Relaxed structures: HfTi3N4

One point defect at a time was put into HfTi3N4: Ti vacancy (site 1 of 2); Ti vacancy (site 2 of 2); N interstitial. The perfect cell has 32 atoms. Its lattice was held, and the atoms relaxed.

A neutral Ti vacancy (site 1 of 2) in HfTi3N4 (R-3m), 32-atom cell, relaxed in r2SCAN (VASP):
{"group": "R3m", "cell": {"a": 6.116, "c": 29.813}, "sites": [["Hf", "3a", 0, 0, 0.0024], ["Hf", "9b", 0.0043, 0.5021, 0.9977], ["N", "3a", 0, 0, 0.1266], ["N", "3a", 0, 0, 0.3769], ["N", "3a", 0, 0, 0.622], ["N", "3a", 0, 0, 0.8741], ["N", "9b", 0.0055, 0.5027, 0.3771], ["N", "9b", 0.0135, 0.5068, 0.6244], ["N", "9b", 0.1683, 0.3367, 0.4596], ["N", "9b", 0.1731, 0.3461, 0.2062], ["Ti", "3a", 0, 0, 0.4964], ["Ti", "3a", 0, 0, 0.7532], ["Ti", "9b", 0.0014, 0.5007, 0.7526], ["Ti", "9b", 0.0032, 0.5016, 0.2468], ["Ti", "9b", 0.1718, 0.3435, 0.836]]}

A neutral Ti vacancy (site 1 of 2) in HfTi3N4 (R-3m), 32-atom cell, relaxed in PBEsol (VASP):
{"group": "R3m", "cell": {"a": 6.069, "c": 29.615}, "sites": [["Hf", "3a", 0, 0, 0.0023], ["Hf", "9b", 0.0039, 0.502, 0.9978], ["N", "3a", 0, 0, 0.1267], ["N", "3a", 0, 0, 0.3775], ["N", "3a", 0, 0, 0.6215], ["N", "3a", 0, 0, 0.8739], ["N", "9b", 0.0051, 0.5025, 0.3777], ["N", "9b", 0.0125, 0.5063, 0.6236], ["N", "9b", 0.1682, 0.3364, 0.4597], ["N", "9b", 0.1723, 0.3445, 0.2063], ["Ti", "3a", 0, 0, 0.4968], ["Ti", "3a", 0, 0, 0.7532], ["Ti", "9b", 0.001, 0.5005, 0.7526], ["Ti", "9b", 0.0022, 0.5011, 0.2469], ["Ti", "9b", 0.1712, 0.3425, 0.8357]]}

A neutral Ti vacancy (site 2 of 2) in HfTi3N4 (R-3m), 32-atom cell, relaxed in r2SCAN (VASP):
{"group": "R-3m", "cell": {"a": 6.116, "c": 29.813}, "sites": [["Hf", "3a", 0, 0, 0], ["Hf", "9e", 0, 0.5, 0], ["N", "6c", 0, 0, 0.1263], ["N", "6c", 0, 0, 0.378], ["N", "18h", 0.0027, 0.5013, 0.6222], ["N", "18h", 0.0136, 0.5068, 0.8754], ["Ti", "6c", 0, 0, 0.2498], ["Ti", "9d", 0, 0.5, 0.5], ["Ti", "18h", 0.01, 0.505, 0.245]]}

A neutral Ti vacancy (site 2 of 2) in HfTi3N4 (R-3m), 32-atom cell, relaxed in PBEsol (VASP):
{"group": "R-3m", "cell": {"a": 6.069, "c": 29.615}, "sites": [["Hf", "3a", 0, 0, 0], ["Hf", "9e", 0, 0.5, 0], ["N", "6c", 0, 0, 0.1264], ["N", "6c", 0, 0, 0.3786], ["N", "18h", 0.0027, 0.5013, 0.6216], ["N", "18h", 0.0118, 0.5059, 0.875], ["Ti", "6c", 0, 0, 0.2496], ["Ti", "9d", 0, 0.5, 0.5], ["Ti", "18h", 0.0089, 0.5045, 0.2451]]}

A neutral N interstitial in HfTi3N4 (R-3m), 32-atom cell, relaxed in r2SCAN (VASP):
33
Lattice="6.1156 0 0 -3.0578 -5.2962 0 3.0578 1.7654 -9.9377" pbc="T T T"
Hf 3.087 1.672 -9.775
Hf 6.025 1.672 -9.775
N 3.01 -1.784 -8.572
N 6.102 -1.784 -8.572
N 7.614 0.837 -8.563
N 4.556 0.754 -8.526
Ti 4.556 -2.663 -7.356
Ti 1.498 -2.648 -7.311
Ti 3.009 -0.011 -7.344
Ti 6.103 -0.011 -7.344
N -0.024 -3.518 -6.159
N 3.02 -3.518 -6.159
N 1.498 -0.885 -6.152
N 4.556 -0.861 -6.164
Ti 4.556 -4.398 -5.021
Ti 3.031 -1.731 -4.961
Ti 6.081 -1.731 -4.961
Ti 1.498 -4.377 -4.929
N 4.556 -2.477 -3.826
N 3.002 0.039 -3.775
N 6.11 0.039 -3.775
N 1.498 -2.627 -3.728
Ti -0.178 -3.41 -2.691
Ti 3.175 -3.41 -2.691
Ti 1.498 -0.847 -2.538
Ti 4.556 -0.716 -2.463
N -1.56 -4.414 -1.285
N 0.818 -4.368 -1.347
N 2.179 -4.368 -1.347
N -0.028 -1.758 -1.29
N 3.025 -1.758 -1.29
Hf 1.498 -2.767 -0.011
Hf 4.556 -2.676 -0.001

A neutral N interstitial in HfTi3N4 (R-3m), 32-atom cell, relaxed in PBEsol (VASP):
33
Lattice="6.0688 0 0 -3.0344 -5.2557 0 3.0344 1.7519 -9.8716" pbc="T T T"
Hf 7.556 -0.903 -9.87
Hf 3.066 1.656 -9.707
Hf 5.977 1.656 -9.707
N 2.989 -1.773 -8.499
N 6.054 -1.773 -8.499
N 7.556 0.831 -8.487
N 4.521 0.747 -8.446
Ti 1.487 -2.632 -7.263
Ti 4.521 -2.641 -7.298
Ti 2.986 -0.013 -7.291
Ti 6.057 -0.013 -7.291
N -0.024 -3.492 -6.116
N 2.998 -3.492 -6.116
N 1.487 -0.876 -6.108
N 4.521 -0.855 -6.119
Ti 4.521 -4.359 -4.979
Ti 1.487 -4.345 -4.902
Ti 3.002 -1.716 -4.932
Ti 6.04 -1.716 -4.932
N 4.521 -2.455 -3.81
N 2.98 0.04 -3.752
N 6.063 0.04 -3.752
N 1.487 -2.605 -3.709
Ti -0.175 -3.375 -2.678
Ti 3.149 -3.375 -2.678
Ti 1.487 -0.84 -2.523
Ti 4.521 -0.72 -2.455
N -1.548 -4.378 -1.297
N 0.811 -4.338 -1.348
N 2.163 -4.338 -1.348
N -0.029 -1.744 -1.299
N 3.002 -1.744 -1.299
Hf 1.487 -2.742 -0.006
